Monoclinic K6H4ClF from first principles

This crystal was derived from K3H2F (P-3m1) by replacing 50% of the F by Cl in an ordered pattern.

How was it computed?
The geometry is from HSE06 (our DFT code, 420 eV cutoff) under symmetry constraints. Single-point runs followed with G0W0@PBEsol (VASP). Values from r2SCAN (our DFT code) follow a separate relaxation.

Computing times, on virtual CPUs of a shared AMD EPYC server
Method | k-points | One run
HSE06 (our DFT code) | 6×6×6 | 86 s on 8 CPUs
r2SCAN (our DFT code) | 6×6×6 | 83 s on 1 CPU
r2SCAN+D4 (VASP) | 6×6×6 | not given
HISS (our DFT code) | 4×4×4 | 89 s on 2 CPUs
G0W0@PBEsol (VASP) | 3×3×3 | not given
One run is the wall time to compute the 12-atom cell from scratch, at fixed geometry with those k-points, plus any analysis of its bands, orbitals and charges, which differs between methods. Semilocal runs correct the energies, forces and stresses of HISS (our DFT code) for a coarse k-mesh, and a single run's time leaves them out.

The G0W0@PBEsol gap is rough, as its basis and k-mesh aren't fully converged.

Where are the atoms?
The crystal is monoclinic (C2/m). Its primitive cell in extended XYZ format, in Å:
12
Lattice="-4.0646 0 0 0 7.1057 -0.0098 2.0323 -3.5391 -9.9267" pbc="T T T"
H -2.032 5.958 -1.603
H 0 2.324 -1.651
H 0 -2.31 -8.28
H -2.032 1.161 -8.338
Cl -2.032 3.56 -4.971
F 0 0.007 -4.966
K -2.032 -3.485 -9.854
K -2.032 3.498 -0.078
K -2.032 -1.023 -6.602
K 0 2.198 -6.76
K 0 4.922 -3.182
K -2.032 1.037 -3.33

What does the calculation predict?
Band gap (eV): HSE06 gives 4.61, G0W0@PBEsol gives 5.91, r2SCAN gives 4.01
Formation energy (eV/atom): HSE06 gives −0.939, r2SCAN gives −1.031
Volume per atom (Å³): HSE06 gives 23.90, r2SCAN gives 23.50
Bulk modulus (GPa): HSE06 gives 16, r2SCAN gives 17

In HSE06 the gap is indirect.

What is known of its stability?
At 0 K, PBEsol in our DFT code finds no imaginary vibration at the zone centre. Its HSE06 energy of mixing from K3H2F and K3H2Cl in the P-3m1 structure is +14 meV/atom.